Relaxed structures: K2CaSn2S4

Biaxial strain was applied to K2CaSn2S4 in the (100) plane. Positive strain is tensile. Indices refer to the conventional cell of the ordered crystal (C2/m). The atoms and the rest of the lattice relaxed, so that the only stress is the imposed one.

K2CaSn2S4 (C2/m), relaxed in PBEsol:
{"group": "C2/m", "cell": {"a": 16.149, "b": 4.031, "c": 10.273, "beta": 126.21}, "sites": [["Ca", "2a", 0, 0, 0], ["K", "4i", 0.121, 0, 0.7907], ["S", "4i", 0.025, 0.5, 0.2111], ["S", "4i", 0.2159, 0, 0.1811], ["Sn", "4i", 0.213, 0.5, 0.35]]}

K2CaSn2S4 (C2/m), +1.2% biaxial strain in the (100) plane, relaxed in PBEsol:
{"group": "C2/m", "cell": {"a": 16.068, "b": 4.079, "c": 10.397, "beta": 126.94}, "sites": [["Ca", "2a", 0, 0, 0], ["K", "4i", 0.1208, 0, 0.7925], ["S", "4i", 0.0234, 0.5, 0.2062], ["S", "4i", 0.219, 0, 0.1876], ["Sn", "4i", 0.2144, 0.5, 0.3518]]}

K2CaSn2S4 (C2/m), +1.2% biaxial strain in the (100) plane, relaxed in r2SCAN:
{"group": "C2/m", "cell": {"a": 16.194, "b": 4.113, "c": 10.517, "beta": 126.69}, "sites": [["Ca", "2a", 0, 0, 0], ["K", "4i", 0.1203, 0, 0.7924], ["S", "4i", 0.0257, 0.5, 0.2074], ["S", "4i", 0.2182, 0, 0.1854], ["Sn", "4i", 0.2145, 0.5, 0.349]]}

K2CaSn2S4 (C2/m), +2.4% biaxial strain in the (100) plane, relaxed in PBEsol:
{"group": "C2/m", "cell": {"a": 15.972, "b": 4.128, "c": 10.52, "beta": 127.69}, "sites": [["Ca", "2a", 0, 0, 0], ["K", "4i", 0.1204, 0, 0.7931], ["S", "4i", 0.0215, 0.5, 0.2011], ["S", "4i", 0.2223, 0, 0.1945], ["Sn", "4i", 0.2158, 0.5, 0.3537]]}

K2CaSn2S4 (C2/m), +2.4% biaxial strain in the (100) plane, relaxed in r2SCAN:
{"group": "C2/m", "cell": {"a": 16.106, "b": 4.162, "c": 10.642, "beta": 127.43}, "sites": [["Ca", "2a", 0, 0, 0], ["K", "4i", 0.1198, 0, 0.7933], ["S", "4i", 0.024, 0.5, 0.2026], ["S", "4i", 0.2213, 0, 0.1918], ["Sn", "4i", 0.2159, 0.5, 0.3507]]}

K2CaSn2S4 (C2/m), +3.6% biaxial strain in the (100) plane, relaxed in PBEsol:
{"group": "C2/m", "cell": {"a": 15.856, "b": 4.176, "c": 10.643, "beta": 128.48}, "sites": [["Ca", "2a", 0, 0, 0], ["K", "4i", 0.1194, 0, 0.7922], ["S", "4i", 0.0192, 0.5, 0.1958], ["S", "4i", 0.2262, 0, 0.2023], ["Sn", "4i", 0.2174, 0.5, 0.3561]]}

K2CaSn2S4 (C2/m), +3.6% biaxial strain in the (100) plane, relaxed in r2SCAN:
{"group": "C2/m", "cell": {"a": 16.001, "b": 4.21, "c": 10.767, "beta": 128.2}, "sites": [["Ca", "2a", 0, 0, 0], ["K", "4i", 0.119, 0, 0.7929], ["S", "4i", 0.0221, 0.5, 0.1977], ["S", "4i", 0.2249, 0, 0.1988], ["Sn", "4i", 0.2175, 0.5, 0.3527]]}

K2CaSn2S4 (C2/m), +3.6% biaxial strain in the (100) plane, other dimensions held, relaxed in PBEsol:
{"group": "C2/m", "cell": {"a": 16.355, "b": 4.176, "c": 10.643, "beta": 127.19}, "sites": [["Ca", "2a", 0, 0, 0], ["K", "4i", 0.1233, 0, 0.7997], ["S", "4i", 0.0209, 0.5, 0.1988], ["S", "4i", 0.2175, 0, 0.1903], ["Sn", "4i", 0.2103, 0.5, 0.3469]]}

K2CaSn2S4 (C2/m), +3.6% biaxial strain in the (100) plane, other dimensions held, relaxed in r2SCAN:
{"group": "C2/m", "cell": {"a": 16.477, "b": 4.21, "c": 10.767, "beta": 126.98}, "sites": [["Ca", "2a", 0, 0, 0], ["K", "4i", 0.1225, 0, 0.7996], ["S", "4i", 0.0237, 0.5, 0.2004], ["S", "4i", 0.2166, 0, 0.1867], ["Sn", "4i", 0.2108, 0.5, 0.3432]]}
